Relaxed structures: Ru

One point defect at a time was put into pure Ru: Ru vacancy (site 1 of 2); Ru vacancy (site 2 of 2); H interstitial. The perfect cell has 36 atoms. Its lattice was held, and the atoms relaxed.

A neutral Ru vacancy (site 1 of 2) in Ru (R-3m), 36-atom cell, relaxed in r2SCAN:
{"group": "C2/m", "cell": {"a": 15.04, "b": 8.098, "c": 9.351, "beta": 121.21}, "sites": [["Ru", "2c", 0, 0, 0.5], ["Ru", "4g", 0, 0.3405, 0], ["Ru", "4h", 0, 0.3263, 0.5], ["Ru", "4i", 0.0023, 0.5, 0.2495], ["Ru", "4i", 0.1684, 0, 0.4714], ["Ru", "4i", 0.1689, 0, 0.9766], ["Ru", "4i", 0.1696, 0.5, 0.7247], ["Ru", "4i", 0.1699, 0.5, 0.2262], ["Ru", "8j", 0.0011, 0.1692, 0.7471], ["Ru", "8j", 0.1672, 0.1633, 0.2208], ["Ru", "8j", 0.1685, 0.3332, 0.9734], ["Ru", "8j", 0.1698, 0.3333, 0.4764], ["Ru", "8j", 0.1701, 0.167, 0.7246]]}

A neutral Ru vacancy (site 1 of 2) in Ru (R-3m), 36-atom cell, relaxed in PBEsol:
{"group": "C2/m", "cell": {"a": 14.98, "b": 8.061, "c": 9.308, "beta": 121.18}, "sites": [["Ru", "2c", 0, 0, 0.5], ["Ru", "4g", 0, 0.3399, 0], ["Ru", "4h", 0, 0.3271, 0.5], ["Ru", "4i", 0.002, 0.5, 0.2498], ["Ru", "4i", 0.1683, 0, 0.4715], ["Ru", "4i", 0.1686, 0, 0.9763], ["Ru", "4i", 0.1695, 0.5, 0.7247], ["Ru", "4i", 0.1697, 0.5, 0.226], ["Ru", "8j", 0.001, 0.1689, 0.7475], ["Ru", "8j", 0.1671, 0.1635, 0.2208], ["Ru", "8j", 0.1685, 0.3332, 0.9734], ["Ru", "8j", 0.1696, 0.3333, 0.4761], ["Ru", "8j", 0.1698, 0.1669, 0.7245]]}

A neutral Ru vacancy (site 2 of 2) in Ru (R-3m), 36-atom cell, relaxed in r2SCAN:
35
Lattice="-8.0984 0 0 -4.0492 3.8963 -6.4316 0 -9.3512 0" pbc="T T T"
Ru -9.433 -5.444 -6.415
Ru -6.749 -5.442 -6.422
Ru -4.064 -5.444 -6.415
Ru -8.088 -3.125 -6.424
Ru -5.409 -3.125 -6.424
Ru -9.453 -0.759 -6.424
Ru -4.045 -0.759 -6.424
Ru -10.798 1.536 -6.396
Ru -8.105 -4.682 -4.282
Ru -5.392 -4.682 -4.282
Ru -2.699 -4.682 -4.257
Ru -9.452 -2.335 -4.253
Ru -6.749 -2.285 -4.251
Ru -4.045 -2.335 -4.253
Ru -8.056 -0.027 -4.251
Ru -5.441 -0.027 -4.251
Ru -2.699 0.018 -4.278
Ru -9.445 2.344 -4.263
Ru -6.749 2.317 -4.252
Ru -4.052 2.344 -4.263
Ru -8.092 -7.808 -2.177
Ru -5.405 -7.808 -2.177
Ru -2.699 -7.781 -2.174
Ru -9.42 -5.458 -2.177
Ru -6.749 -5.451 -2.177
Ru -4.077 -5.458 -2.177
Ru -8.09 -3.1 -2.184
Ru -5.407 -3.1 -2.184
Ru -2.699 -3.122 -2.18
Ru -9.456 -0.779 -2.18
Ru -4.042 -0.779 -2.18
Ru -6.749 -7.034 -0.003
Ru -2.699 -4.677 -0.005
Ru -4.074 -2.346 -0.002
Ru -1.325 -2.346 -0.002

A neutral Ru vacancy (site 2 of 2) in Ru (R-3m), 36-atom cell, relaxed in PBEsol:
35
Lattice="-8.061 0 0 -4.0305 3.8784 -6.4079 0 -9.3081 0" pbc="T T T"
Ru -9.392 -5.422 -6.394
Ru -6.718 -5.422 -6.401
Ru -4.043 -5.422 -6.394
Ru -8.052 -3.108 -6.401
Ru -5.383 -3.108 -6.401
Ru -9.408 -0.76 -6.401
Ru -4.027 -0.76 -6.401
Ru -10.748 1.534 -6.378
Ru -8.068 -4.659 -4.266
Ru -5.367 -4.659 -4.266
Ru -2.687 0.017 -4.263
Ru -2.687 -4.66 -4.244
Ru -9.408 -2.325 -4.239
Ru -6.718 -2.279 -4.237
Ru -4.027 -2.325 -4.239
Ru -8.021 -0.025 -4.236
Ru -5.414 -0.025 -4.236
Ru -9.402 2.332 -4.248
Ru -6.718 2.308 -4.237
Ru -4.033 2.332 -4.248
Ru -8.054 -7.772 -2.167
Ru -5.381 -7.772 -2.167
Ru -2.687 -7.747 -2.164
Ru -9.379 -5.432 -2.168
Ru -6.718 -5.426 -2.167
Ru -4.056 -5.432 -2.168
Ru -8.053 -3.085 -2.172
Ru -5.382 -3.085 -2.172
Ru -2.687 -3.107 -2.169
Ru -9.411 -0.776 -2.17
Ru -4.024 -0.776 -2.17
Ru -6.718 -6.997 -0.003
Ru -2.687 -4.657 -0.002
Ru -4.052 -2.333 0
Ru -1.322 -2.333 0

A neutral H interstitial in Ru (R-3m), 36-atom cell, relaxed in r2SCAN:
37
Lattice="-8.0984 0 0 -4.0492 3.8963 -6.4316 0 -9.3512 0" pbc="T T T"
Ru -9.438 -5.449 -6.427
Ru -6.758 -5.449 -6.427
Ru -4.049 -5.399 -6.406
Ru -4.049 -0.792 -6.427
Ru -10.758 1.529 -6.41
Ru -5.439 1.529 -6.41
Ru -8.098 -4.68 -4.261
Ru -5.4 -4.674 -4.258
Ru -2.698 -4.674 -4.258
Ru -9.45 -2.339 -4.267
Ru -6.746 -2.339 -4.267
Ru -4.049 -2.339 -4.261
Ru -8.098 0.005 -4.262
Ru -5.397 -0.002 -4.263
Ru -2.701 -0.002 -4.263
Ru -9.448 2.339 -4.259
Ru -6.749 2.339 -4.259
Ru -4.049 2.34 -4.249
Ru -8.098 -7.787 -2.181
Ru -5.398 -7.796 -2.179
Ru -2.7 -7.796 -2.179
Ru -9.448 -5.455 -2.175
Ru -6.748 -5.455 -2.175
Ru -4.049 -5.454 -2.175
Ru -8.098 -3.143 -2.199
Ru -5.394 -3.119 -2.182
Ru -2.704 -3.119 -2.182
Ru -9.468 -0.768 -2.199
Ru -6.728 -0.768 -2.199
Ru -4.049 -0.778 -2.176
H -8.098 -1.552 -1.006
Ru -6.749 -7.015 -0.003
Ru -4.049 -7.027 -0.004
Ru -1.349 -7.015 -0.003
Ru -5.397 -4.666 -0.003
Ru -2.701 -4.666 -0.003
Ru -4.049 -2.337 0

A neutral H interstitial in Ru (R-3m), 36-atom cell, relaxed in PBEsol:
37
Lattice="-8.061 0 0 -4.0305 3.8784 -6.4079 0 -9.3081 0" pbc="T T T"
Ru -9.396 -5.425 -6.404
Ru -6.726 -5.425 -6.404
Ru -4.031 -5.378 -6.383
Ru -4.031 -0.788 -6.404
Ru -10.71 1.524 -6.386
Ru -5.413 1.524 -6.386
Ru -9.407 -2.328 -4.252
Ru -6.715 -2.328 -4.252
Ru -8.061 -4.658 -4.247
Ru -5.376 -4.653 -4.243
Ru -2.685 -4.653 -4.243
Ru -4.031 -2.328 -4.246
Ru -8.061 0.004 -4.248
Ru -5.372 -0.002 -4.249
Ru -2.689 -0.002 -4.249
Ru -9.404 2.329 -4.244
Ru -6.718 2.329 -4.244
Ru -4.031 2.329 -4.236
Ru -8.061 -7.751 -2.17
Ru -5.373 -7.759 -2.169
Ru -2.688 -7.759 -2.169
Ru -9.405 -5.43 -2.165
Ru -6.717 -5.43 -2.165
Ru -4.031 -5.429 -2.166
Ru -8.061 -3.129 -2.189
Ru -5.37 -3.104 -2.171
Ru -2.691 -3.104 -2.171
Ru -9.425 -0.764 -2.188
Ru -6.697 -0.764 -2.188
Ru -4.031 -0.774 -2.166
H -8.061 -1.546 -1.013
Ru -6.717 -6.982 -0.003
Ru -4.031 -6.992 -0.003
Ru -1.344 -6.982 -0.003
Ru -5.372 -4.647 -0.003
Ru -2.689 -4.647 -0.003
Ru -4.031 -2.325 0
